Relaxed structures: Ag2HgSiSe3Te

Films of Ag2HgSiSe3Te with (010) faces were cut to different thicknesses. Each has the bulk's composition, and bare surfaces. Indices refer to the conventional cell of the ordered crystal (Cm). The in-plane lattice was held at the bulk's, and all atoms relaxed.

The (010) surface of Ag2HgSiSe3Te (Cm), 4.2 Å film, relaxed in HSE06:
8
Lattice="7.5246 -0.1055 0 -2.5164 6.981 0 0 0 16.8375" pbc="T T F"
Se 2.703 1.481 6.551
Ag 1.896 3.882 7.03
Si 3.568 0.475 8.419
Hg 0.623 1.167 8.419
Se 0.197 5.299 8.419
Te 3.414 6.538 8.419
Ag 1.896 3.882 9.808
Se 2.703 1.481 10.287

The (010) surface of Ag2HgSiSe3Te (Cm), 4.2 Å film, relaxed in PBEsol:
8
Lattice="7.3769 0 0 -2.3711 6.8492 0 0 0 16.8375" pbc="T T F"
Se 2.725 1.52 6.509
Ag 1.817 3.789 7.068
Si 3.55 0.549 8.419
Hg 0.622 1.246 8.419
Se 0.237 5.258 8.419
Te 3.512 6.433 8.419
Ag 1.817 3.789 9.77
Se 2.725 1.52 10.329

The (010) surface of Ag2HgSiSe3Te (Cm), 4.2 Å film, relaxed in r2SCAN:
8
Lattice="7.4896 -0.0489 0 -2.4528 6.937 0 0 0 16.8375" pbc="T T F"
Se 2.775 1.499 6.52
Ag 1.818 3.797 7.055
Si 3.587 0.513 8.419
Hg 0.605 1.295 8.419
Se 0.224 5.3 8.419
Te 3.503 6.546 8.419
Ag 1.818 3.797 9.783
Se 2.775 1.499 10.318

The (010) surface of Ag2HgSiSe3Te (Cm), 8.3 Å film, relaxed in HSE06:
16
Lattice="7.5246 -0.1055 0 -2.5164 6.981 0 0 0 21.0034" pbc="T T F"
Se 2.533 0.64 6.39
Ag 2.079 2.954 7.184
Te 6.16 0.668 7.866
Si 3.664 0.07 8.196
Se 1.129 4.771 8.634
Hg 6.169 3.042 9.096
Se 2.714 1.097 10.079
Ag 0.091 0.439 10.25
Ag 2.595 3.877 10.754
Se 5.218 4.534 10.924
Hg 1.148 6.586 11.908
Se 6.149 1.227 12.369
Si 6.168 3.507 12.808
Te 1.139 4.211 13.137
Ag 4.583 6.392 13.819
Se 5.037 4.078 14.614

The (010) surface of Ag2HgSiSe3Te (Cm), 8.3 Å film, relaxed in PBEsol:
16
Lattice="7.3769 0 0 -2.3711 6.8492 0 0 0 21.0034" pbc="T T F"
Se 2.411 0.668 6.439
Ag 2.023 2.889 7.384
Te 6.101 0.684 7.846
Si 3.596 0.155 8.242
Se 1.158 4.725 8.76
Hg 6.164 3.059 9.085
Se 2.661 1.187 10.145
Ag 0.136 0.464 10.21
Ag 2.639 3.888 10.793
Se 5.164 4.611 10.858
Hg 1.29 6.484 11.918
Se 6.032 1.301 12.243
Si 6.099 3.579 12.761
Te 1.227 4.109 13.158
Ag 4.526 6.313 13.62
Se 4.914 4.092 14.564

The (010) surface of Ag2HgSiSe3Te (Cm), 8.3 Å film, relaxed in r2SCAN:
16
Lattice="7.4896 -0.0489 0 -2.4528 6.937 0 0 0 21.0034" pbc="T T F"
Se 2.527 0.666 6.386
Ag 2.083 2.928 7.296
Te 6.176 0.678 7.833
Si 3.669 0.087 8.184
Se 1.135 4.768 8.679
Hg 6.073 3.005 9.139
Se 2.738 1.165 10.072
Ag 0.127 0.518 10.24
Ag 2.646 3.962 10.764
Se 5.256 4.609 10.932
Hg 1.102 6.498 11.865
Se 6.106 1.275 12.324
Si 6.188 3.531 12.819
Te 1.205 4.171 13.17
Ag 4.601 6.372 13.708
Se 5.046 4.11 14.618

The (010) surface of Ag2HgSiSe3Te (Cm), 12.5 Å film, relaxed in HSE06:
24
Lattice="7.5246 -0.1055 0 -2.5164 6.981 0 0 0 25.1694" pbc="T T F"
Se 2.469 0.572 6.457
Ag 2.097 2.927 7.074
Te 6.075 0.613 7.967
Si 3.575 0.072 8.301
Se 1.069 4.72 8.466
Hg 6.342 3.118 8.942
Ag -0.003 0.366 10.316
Se 2.64 0.868 10.26
Ag 2.589 3.514 10.294
Se 5.059 4.451 10.794
Hg 3.808 0.005 12.585
Se 6.273 1.209 12.585
Si 6.141 3.506 12.585
Te 1.078 4.196 12.585
Se 5.059 4.451 14.375
Ag -0.003 0.366 14.853
Se 2.64 0.868 14.909
Ag 2.589 3.514 14.875
Hg 6.342 3.118 16.227
Se 1.069 4.72 16.704
Si 3.575 0.072 16.868
Te 6.075 0.613 17.202
Ag 2.097 2.927 18.095
Se 2.469 0.572 18.712

The (010) surface of Ag2HgSiSe3Te (Cm), 12.5 Å film, relaxed in PBEsol:
24
Lattice="7.3769 0 0 -2.3711 6.8492 0 0 0 25.1694" pbc="T T F"
Se 2.434 0.638 6.476
Ag 2.134 2.878 7.348
Te 6.046 0.588 7.984
Si 3.523 0.114 8.332
Se 1 4.658 8.563
Hg 6.154 3.036 9.056
Se 2.606 0.962 10.3
Ag 2.633 3.559 10.255
Ag 0.025 0.443 10.357
Se 4.995 4.554 10.797
Hg 3.701 0.018 12.585
Se 6.189 1.242 12.585
Si 6.085 3.558 12.585
Te 1.186 4.09 12.585
Se 4.995 4.554 14.372
Ag 0.025 0.443 14.812
Se 2.606 0.962 14.869
Ag 2.633 3.559 14.914
Hg 6.154 3.036 16.114
Se 1 4.658 16.607
Si 3.523 0.114 16.838
Te 6.046 0.588 17.185
Ag 2.134 2.878 17.821
Se 2.434 0.638 18.693

The (010) surface of Ag2HgSiSe3Te (Cm), 12.5 Å film, relaxed in r2SCAN:
24
Lattice="7.4896 -0.0489 0 -2.4528 6.937 0 0 0 25.1694" pbc="T T F"
Se 2.536 0.668 6.444
Ag 2.152 2.945 7.266
Te 6.123 0.535 7.953
Si 3.587 0.058 8.287
Se 0.931 4.709 8.481
Hg 6.112 2.971 9.048
Ag 2.602 3.607 10.192
Ag 0.08 0.458 10.327
Se 2.705 0.956 10.251
Se 5.073 4.533 10.812
Hg 3.739 -0.012 12.585
Se 6.273 1.239 12.585
Si 6.172 3.536 12.585
Te 1.158 4.134 12.585
Se 5.073 4.533 14.358
Ag 0.08 0.458 14.843
Se 2.705 0.956 14.918
Ag 2.602 3.607 14.977
Hg 6.112 2.971 16.122
Se 0.931 4.709 16.688
Si 3.587 0.058 16.882
Te 6.123 0.535 17.216
Ag 2.152 2.945 17.903
Se 2.536 0.668 18.726

The (010) surface of Ag2HgSiSe3Te (Cm), 16.7 Å film, relaxed in HSE06:
32
Lattice="7.5246 -0.1055 0 -2.5164 6.981 0 0 0 29.3353" pbc="T T F"
Se 2.436 0.559 6.434
Ag 2.038 2.9 7.106
Te 6.048 0.637 7.888
Si 3.563 0.035 8.258
Se 1.014 4.7 8.496
Hg 6.212 3.076 9.026
Ag 0.038 0.345 10.175
Se 2.645 0.887 10.21
Ag 2.593 3.547 10.304
Se 5.063 4.464 10.894
Se 6.251 1.166 12.427
Hg 3.796 -0.041 12.484
Te 1.086 4.158 12.632
Si 6.149 3.449 12.667
Ag 0.051 0.079 14.419
Se 5.103 4.275 14.516
Se 2.599 0.837 14.819
Ag 2.555 3.516 14.917
Si 3.645 0.012 16.668
Te 6.106 0.615 16.703
Hg -1.224 3.502 16.851
Se 1.231 4.709 16.908
Se 2.559 1.027 18.441
Ag 0.089 0.11 19.031
Se 5.149 4.325 19.125
Ag 2.542 3.783 19.161
Hg 1.192 6.619 20.309
Se 6.034 1.157 20.839
Si 6.067 3.472 21.077
Te 1.027 4.18 21.448
Ag 4.542 6.338 22.229
Se 4.94 3.997 22.902

The (010) surface of Ag2HgSiSe3Te (Cm), 16.7 Å film, relaxed in PBEsol:
32
Lattice="7.3769 0 0 -2.3711 6.8492 0 0 0 29.3353" pbc="T T F"
Se 2.368 0.616 6.472
Ag 2.033 2.843 7.384
Te 6.005 0.63 7.904
Si 3.502 0.073 8.296
Se 0.958 4.639 8.639
Hg 6.017 3.003 9.139
Ag 0.05 0.418 10.222
Se 2.6 0.973 10.259
Ag 2.671 3.579 10.28
Se 5.01 4.563 10.916
Se 6.168 1.191 12.433
Hg 1.328 6.833 12.495
Te 1.193 4.062 12.632
Si 6.097 3.487 12.688
Ag 0.086 0.113 14.413
Se 5.051 4.337 14.542
Se 2.549 0.912 14.793
Ag 2.589 3.538 14.922
Si 3.594 0.063 16.648
Te 6.067 0.637 16.703
Hg -1.175 3.408 16.84
Se 1.294 4.616 16.902
Se 2.507 1.139 18.419
Ag 0.168 0.154 19.055
Ag 2.553 3.842 19.113
Se 5.102 4.398 19.077
Hg 1.143 6.428 20.196
Se 5.832 1.214 20.696
Si 6.005 3.498 21.039
Te 1.131 4.054 21.431
Ag 4.536 6.268 21.951
Se 4.871 4.04 22.863

The (010) surface of Ag2HgSiSe3Te (Cm), 16.7 Å film, relaxed in r2SCAN:
32
Lattice="7.4896 -0.0489 0 -2.4528 6.937 0 0 0 29.3353" pbc="T T F"
Se 2.475 0.653 6.41
Ag 2.059 2.917 7.276
Te 6.078 0.608 7.863
Si 3.565 0.03 8.226
Se 0.893 4.704 8.522
Hg 5.934 2.941 9.148
Ag 0.101 0.424 10.171
Se 2.692 0.971 10.184
Ag 2.619 3.639 10.197
Se 5.071 4.546 10.939
Se 6.248 1.189 12.419
Hg 1.31 6.859 12.423
Te 1.164 4.086 12.628
Si 6.173 3.471 12.694
Ag 0.11 0.105 14.395
Se 5.151 4.315 14.545
Se 2.632 0.871 14.79
Ag 2.628 3.549 14.94
Si 3.655 0.027 16.641
Te 6.135 0.593 16.708
Hg 6.281 3.366 16.912
Se 1.277 4.682 16.916
Se 2.553 1.102 18.397
Ag 0.1 0.195 19.138
Ag 2.619 3.868 19.164
Se 5.211 4.415 19.152
Hg 0.962 6.434 20.187
Se 5.864 1.211 20.813
Si 6.084 3.474 21.109
Te 1.107 4.101 21.472
Ag 4.578 6.361 22.059
Se 4.993 4.097 22.925
